Relaxed structures: Ga4P2SbAs

One point defect at a time was put into Ga4P2SbAs: As vacancy; Ga-on-As antisite. The perfect cell has 40 atoms. Its lattice was held, and the atoms relaxed.

Ga4P2SbAs (I-4), relaxed in r2SCAN+D4:
{"group": "I-4", "cell": {"a": 5.655, "c": 11.26}, "sites": [["As", "2c", 0, 0.5, 0.25], ["Ga", "8g", 0.2256, 0.7615, 0.8708], ["P", "2a", 0, 0, 0], ["P", "2d", 0, 0.5, 0.75], ["Sb", "2b", 0, 0, 0.5]]}

A neutral As vacancy in Ga4P2SbAs (I-4), 40-atom cell, relaxed in r2SCAN:
39
Lattice="2.839 8.5169 5.6536 8.5169 -2.839 -5.6536 -8.5169 2.839 -5.6536" pbc="T T T"
P 0.009 2.794 -8.507
Ga 1.76 1.231 -7.694
Ga -4.222 1.578 -7.058
Ga -1.505 4.078 -7.078
Sb 0.116 0.063 -5.829
P 2.781 2.737 -5.801
Sb 5.642 0.059 -5.699
Sb -0.003 5.669 -5.66
P 2.83 8.511 -5.632
P -2.944 2.904 -5.539
Ga -1.505 1.508 -4.29
Ga 1.576 4.126 -4.273
Ga 7.203 -1.463 -4.228
Ga 4.043 1.512 -4.229
Ga -1.532 7.174 -4.173
Ga -4.279 4.291 -3.959
Ga 4.128 7.422 -3.886
As 0.005 2.833 -2.855
P 2.82 5.646 -2.851
P 2.826 0.004 -2.828
As 5.67 2.791 -2.85
P -2.834 5.778 -2.752
As -0.005 8.55 -2.799
Ga 1.324 1.271 -1.457
Ga -1.331 4.417 -1.507
Ga 4.306 4.358 -1.504
Ga 10.055 4.354 -1.458
Ga 1.372 6.946 -1.458
Ga -4.328 7.034 -1.353
Ga 7.324 6.67 -1.292
Sb 2.804 2.838 0.01
P 5.66 5.65 -0.026
P -0.025 5.7 -0.011
Sb -2.918 8.681 0.163
Ga -1.342 7.034 1.425
Ga 4.377 7.082 1.419
Ga 1.233 4.334 1.452
P 0.087 8.452 2.731
As 2.859 5.669 2.794

A neutral As vacancy in Ga4P2SbAs (I-4), 40-atom cell, relaxed in PBEsol:
39
Lattice="2.8319 8.4957 5.6363 8.4957 -2.8319 -5.6363 -8.4957 2.8319 -5.6363" pbc="T T T"
P 0.014 2.779 -8.469
Ga 1.781 1.218 -7.699
Ga -4.213 1.575 -7.033
Ga -1.508 4.056 -7.049
Sb 0.127 0.079 -5.83
P 2.76 2.713 -5.804
Sb 5.632 0.067 -5.681
Sb -0.008 5.657 -5.643
P 2.832 8.484 -5.601
P -2.952 2.9 -5.51
Ga -1.5 1.505 -4.285
Ga 1.577 4.113 -4.269
Ga 7.186 -1.46 -4.213
Ga 4.024 1.512 -4.217
Ga -1.539 7.165 -4.167
Ga -4.29 4.248 -3.909
Ga 4.131 7.417 -3.847
P 2.819 0.003 -2.818
As 0.01 2.825 -2.847
As 5.657 2.78 -2.84
P 2.818 5.631 -2.846
As -0.007 8.528 -2.787
P -2.833 5.762 -2.747
Ga 4.297 4.347 -1.495
Ga 10.033 4.346 -1.451
Ga -1.323 4.415 -1.508
Ga 1.373 6.926 -1.455
Ga 1.322 1.264 -1.447
Ga 7.292 6.681 -1.321
Ga -4.319 7.012 -1.346
Sb 2.804 2.822 0.024
P 5.644 5.648 -0.035
P -0.022 5.688 -0.011
Sb -2.919 8.665 0.173
Ga -1.335 7.019 1.421
Ga 4.364 7.07 1.409
Ga 1.223 4.32 1.452
P 0.097 8.432 2.715
As 2.854 5.653 2.782

A neutral Ga-on-As antisite in Ga4P2SbAs (I-4), 40-atom cell, relaxed in r2SCAN:
{"group": "I-4", "cell": {"a": 12.696, "c": 11.307}, "sites": [["As", "8g", 0.1021, 0.7974, 0.7485], ["Ga", "2c", 0, 0.5, 0.25], ["Ga", "8g", 0.0396, 0.6638, 0.1407], ["Ga", "8g", 0.0439, 0.1405, 0.3718], ["Ga", "8g", 0.0532, 0.1609, 0.8708], ["Ga", "8g", 0.0602, 0.6403, 0.6264], ["Ga", "8g", 0.2428, 0.2568, 0.1269], ["P", "2b", 0, 0, 0.5], ["P", "2d", 0, 0.5, 0.75], ["P", "8g", 0.0985, 0.2986, 0.0026], ["P", "8g", 0.1021, 0.8072, 0.2527], ["Sb", "2a", 0, 0, 0], ["Sb", "8g", 0.0993, 0.3047, 0.4951]]}

A neutral Ga-on-As antisite in Ga4P2SbAs (I-4), 40-atom cell, relaxed in PBEsol:
{"group": "I-4", "cell": {"a": 12.665, "c": 11.273}, "sites": [["As", "8g", 0.1023, 0.7972, 0.7485], ["Ga", "2c", 0, 0.5, 0.25], ["Ga", "8g", 0.0391, 0.6637, 0.1408], ["Ga", "8g", 0.0439, 0.1405, 0.3719], ["Ga", "8g", 0.0534, 0.1611, 0.8706], ["Ga", "8g", 0.0603, 0.6401, 0.6265], ["Ga", "8g", 0.2427, 0.2573, 0.1268], ["P", "2b", 0, 0, 0.5], ["P", "2d", 0, 0.5, 0.75], ["P", "8g", 0.0984, 0.2986, 0.0025], ["P", "8g", 0.102, 0.8073, 0.2528], ["Sb", "2a", 0, 0, 0], ["Sb", "8g", 0.0994, 0.3051, 0.495]]}

A neutral Ga-on-As antisite in Ga4P2SbAs (I-4), 40-atom cell, relaxed in r2SCAN+D4:
{"group": "I-4", "cell": {"a": 12.644, "c": 11.26}, "sites": [["As", "8g", 0.1021, 0.7972, 0.7485], ["Ga", "2c", 0, 0.5, 0.25], ["Ga", "8g", 0.0396, 0.6639, 0.141], ["Ga", "8g", 0.0439, 0.1404, 0.3717], ["Ga", "8g", 0.0531, 0.1611, 0.8708], ["Ga", "8g", 0.0603, 0.6402, 0.6264], ["Ga", "8g", 0.2429, 0.2569, 0.1269], ["P", "2b", 0, 0, 0.5], ["P", "2d", 0, 0.5, 0.75], ["P", "8g", 0.0984, 0.2986, 0.0028], ["P", "8g", 0.1022, 0.8075, 0.2528], ["Sb", "2a", 0, 0, 0], ["Sb", "8g", 0.0992, 0.3048, 0.495]]}
